Computed properties of Hg2ZnCd3SSe5 (P3m1)

This crystal was modelled from Mg2Zn4SSe5 (P3m1; itself made from ZnSe by substitution) by replacing 75% of the Zn by Cd in an ordered pattern, then replacing Mg by Hg.

PBE: plane-wave DFT (our DFT code), gave the structure
HSE06: hybrid DFT (VASP), at the PBE geometry
PET-OMAD-S: machine-learned potential, relaxed for itself
LAK: meta-GGA DFT (VASP), at the PBE geometry

Computing times, on virtual CPUs of a shared Intel Xeon (Granite Rapids) server
Method | k-points | One run
PBE (our DFT code) | 7×7×1 | 2.7 min on 1 CPU
LAK (VASP) | 7×7×1 | not given
HSE06 (VASP) | 4×4×1 | not given
PET-OMAD-S | n/a | under 1 s on 1 CPU
One run is the wall time to compute the 12-atom cell from scratch, at fixed geometry with those k-points, plus any analysis of its bands, orbitals and charges, which differs between methods.

Spin-orbit coupling is left out of the properties listed below, though the crystal holds Hg. The formation energy's elemental references include the S8 molecule.

Property | Method and value
Band gap (eV) | PBE gives 0.00, HSE06 gives 0.64, LAK gives 0.38
Formation energy (eV/atom) | PBE gives −0.475, PET-OMAD-S gives −0.443
Volume per atom (Å³) | PBE gives 28.44, PET-OMAD-S gives 26.83
Bulk modulus (GPa) | PBE gives 46, PET-OMAD-S gives 53

It has no band gap in PBE.

At 0 K, PET-OMAD-S finds no imaginary vibration in a supercell of 48 atoms.

The crystal is trigonal (P3m1). Its primitive cell in fractional coordinates:
a, b, c = 4.304, 4.304, 21.273 Å; α, β, γ = 90°, 90°, 120°
Hg 0.3333 0.6667 0.6678
Hg 0.6667 0.3333 0.8419
S 0.3333 0.6667 0.1344
Cd 0.3333 0.6667 0.0137
Cd 0.3333 0.6667 0.3235
Cd 0.6667 0.3333 0.4943
Zn 0.6667 0.3333 0.1626
Se 0.6667 0.3333 0.2792
Se 0.3333 0.6667 0.4495
Se 0.6667 0.3333 0.6205
Se 0.3333 0.6667 0.7943
Se 0.6667 0.3333 0.9684

Zn has 3 S at 2.56 and 1 Se at 2.48 Å; Hg has 4 Se at 2.68 to 2.69 Å.